Relaxed structures: Sn3CGe2

In Sn3CGe2, a fraction x of the Sn atoms was replaced by Pb. Every composition used one cell of 12 atoms with 6 of these sites, and the atoms and the lattice relaxed.

Sn3CGe2 (F222), relaxed in PBEsol (VASP):
{"group": "F222", "cell": {"a": 5.729, "b": 5.731, "c": 17.42}, "sites": [["C", "4d", 0.25, 0.25, 0.75], ["Ge", "8h", 0.25, 0.25, 0.0922], ["Sn", "4b", 0, 0, 0.5], ["Sn", "8g", 0, 0, 0.185]]}

SnPb2CGe2 (C2), relaxed in PBEsol (VASP):
{"group": "C2", "cell": {"a": 5.819, "b": 18.214, "c": 4.013, "beta": 133.48}, "sites": [["C", "2b", 0, 0.2451, 0.5], ["Ge", "2b", 0, 0.5983, 0.5], ["Ge", "2b", 0, 0.911, 0.5], ["Pb", "2a", 0, 0.5008, 0], ["Pb", "2a", 0, 0.811, 0], ["Sn", "2a", 0, 0.1838, 0]]}

Pb3CGe2 (F222), relaxed in PBEsol (VASP):
{"group": "F222", "cell": {"a": 5.932, "b": 5.935, "c": 18.297}, "sites": [["C", "4c", 0.25, 0.25, 0.25], ["Ge", "8h", 0.25, 0.25, 0.5915], ["Pb", "4b", 0, 0, 0.5], ["Pb", "8g", 0, 0, 0.185]]}
